Relaxed structures: Ga3SbAs2

The amount of Pb in Ga3SbAs2 was varied, by putting it in place of one Ga atom (next to 3 As and 1 Sb) in cells of 54, 24 and 12 atoms. In each cell the atoms and the lattice relaxed.

Pb substituting for Ga (next to 3 As and 1 Sb) in Ga3SbAs2 (P3m1), 3.7% Pb, relaxed in PBE (GPAW):
{"group": "R3m", "cell": {"a": 12.647, "c": 30.868}, "sites": [["As", "9b", 0.111, 0.5555, 0.8034], ["As", "9b", 0.111, 0.222, 0.8034], ["As", "9b", 0.111, 0.222, 0.4702], ["As", "9b", 0.213, 0.426, 0.6982], ["As", "9b", 0.2214, 0.1107, 0.6967], ["As", "9b", 0.2216, 0.1108, 0.3633], ["Ga", "3a", 0, 0, 0.3373], ["Ga", "3a", 0, 0, 0.6705], ["Ga", "9b", 0.1062, 0.5531, 0.5507], ["Ga", "9b", 0.1109, 0.2218, 0.2179], ["Ga", "9b", 0.111, 0.222, 0.5512], ["Ga", "9b", 0.2216, 0.4432, 0.7791], ["Ga", "9b", 0.2219, 0.4438, 0.4449], ["Ga", "9b", 0.222, 0.111, 0.4448], ["Ga", "18c", 0.0012, 0.3381, 0.0039], ["Pb", "3a", 0, 0, 0.0039], ["Sb", "3a", 0, 0, 0.25], ["Sb", "3a", 0, 0, 0.5833], ["Sb", "3a", 0, 0, 0.9098], ["Sb", "18c", 0.001, 0.3338, 0.2501]]}

Pb substituting for Ga (next to 3 As and 1 Sb) in Ga3SbAs2 (P3m1), 8.33% Pb, spin-polarized, relaxed in PBE (GPAW):
{"group": "P3m1", "cell": {"a": 8.493, "c": 10.343}, "sites": [["As", "1b", "1/3", "2/3", 0.4175], ["As", "1c", "2/3", "1/3", 0.0894], ["As", "3d", 0.1787, 0.3574, 0.0966], ["As", "3d", 0.3358, 0.1679, 0.4073], ["Ga", "1b", "1/3", "2/3", 0.6582], ["Ga", "1c", "2/3", "1/3", 0.332], ["Ga", "3d", 0.1684, 0.3367, 0.3402], ["Ga", "3d", 0.3406, 0.1703, 0.6494], ["Ga", "3d", 0.5015, 0.0031, 0.0109], ["Pb", "1a", 0, 0, 0.011], ["Sb", "1a", 0, 0, 0.7273], ["Sb", "3d", 0.5001, 0.0002, 0.7504]]}

Pb substituting for Ga (next to 3 As and 1 Sb) in Ga3SbAs2 (P3m1), 16.7% Pb, relaxed in PBE (GPAW):
12
Lattice="4.2655 0 0 -2.1327 3.694 0 0 0 21.2826" pbc="T T T"
Pb 0 0 0.09
As 0 2.463 1.358
Ga 0 2.463 3.883
As 2.133 1.231 4.605
Ga 2.133 1.231 7.118
Sb 0 0 8.068
Ga 0 0 10.761
As 0 2.463 11.513
Ga 0 2.463 14.022
As 2.133 1.231 14.785
Ga 2.133 1.231 17.279
Sb 0 0 18.251
